Relaxed structures: Ir2PtCuAl8

A uniaxial stress strained Ir2PtCuAl8 along [001]. Positive strain is tensile. Indices refer to the conventional cell of the ordered crystal (C222). On the tetragonal axes of the simpler crystal in which Cu and Pt aren't told apart, [001] is of the type <110>. The atoms and the rest of the lattice relaxed, so that the only stress is the imposed one.

Ir2PtCuAl8 (C222), -1.2% uniaxial strain along [001], relaxed in PBEsol (GPAW):
{"group": "C222", "cell": {"a": 5.25, "b": 8.492, "c": 8.34}, "sites": [["Al", "4k", 0.25, 0.25, 0.5847], ["Al", "4k", 0.25, 0.25, 0.9204], ["Al", "8l", 0.2485, 0.4148, 0.2487], ["Cu", "2b", 0, 0.5, 0], ["Ir", "2a", 0, 0, 0], ["Ir", "2c", 0, 0.5, 0.5], ["Pt", "2d", 0, 0, 0.5]]}

Ir2PtCuAl8 (C222), +1.2% uniaxial strain along [001], relaxed in PBEsol (GPAW):
{"group": "C222", "cell": {"a": 5.219, "b": 8.409, "c": 8.542}, "sites": [["Al", "4k", 0.25, 0.25, 0.5878], ["Al", "4k", 0.25, 0.25, 0.9161], ["Al", "8l", 0.2495, 0.4169, 0.2491], ["Cu", "2b", 0, 0.5, 0], ["Ir", "2a", 0, 0, 0], ["Ir", "2c", 0, 0.5, 0.5], ["Pt", "2d", 0, 0, 0.5]]}

Ir2PtCuAl8 (C222), +2.4% uniaxial strain along [001], relaxed in PBEsol (GPAW):
{"group": "C222", "cell": {"a": 5.207, "b": 8.363, "c": 8.644}, "sites": [["Al", "4k", 0.25, 0.25, 0.5891], ["Al", "4k", 0.25, 0.25, 0.9141], ["Al", "8l", 0.25, 0.082, 0.2493], ["Cu", "2b", 0, 0.5, 0], ["Ir", "2a", 0, 0, 0], ["Ir", "2c", 0, 0.5, 0.5], ["Pt", "2d", 0, 0, 0.5]]}

Ir2PtCuAl8 (C222), +2.4% uniaxial strain along [001], other dimensions held, relaxed in PBEsol (GPAW):
{"group": "C222", "cell": {"a": 5.233, "b": 8.451, "c": 8.644}, "sites": [["Al", "4k", 0.25, 0.25, 0.5869], ["Al", "4k", 0.25, 0.25, 0.9161], ["Al", "8l", 0.2497, 0.0818, 0.2494], ["Cu", "2b", 0, 0.5, 0], ["Ir", "2a", 0, 0, 0], ["Ir", "2c", 0, 0.5, 0.5], ["Pt", "2d", 0, 0, 0.5]]}
